Relaxed structures: GaS

Sheets with different numbers of (0001) layers were taken from layered GaS, stacked as in the bulk. Each sheet stands free in vacuum, and its atoms and in-plane lattice relaxed.

A sheet of GaS (R-3m), 4 layers, relaxed in PBE+D3(BJ) (GPAW):
16
Lattice="3.6158 0 0 -1.8079 3.1314 0 0 0 40.6422" pbc="T T F"
S 0 2.088 6.454
Ga 0 0 7.553
Ga 0 0 10.006
S 1.808 1.044 11.101
S 0 0 14.159
Ga 1.808 1.044 15.253
Ga 1.808 1.044 17.703
S 0 2.088 18.798
S 1.808 1.044 21.844
Ga 0 2.088 22.939
Ga 0 2.088 25.389
S 0 0 26.484
S 0 2.088 29.541
Ga 0 0 30.637
Ga 0 0 33.089
S 1.808 1.044 34.188
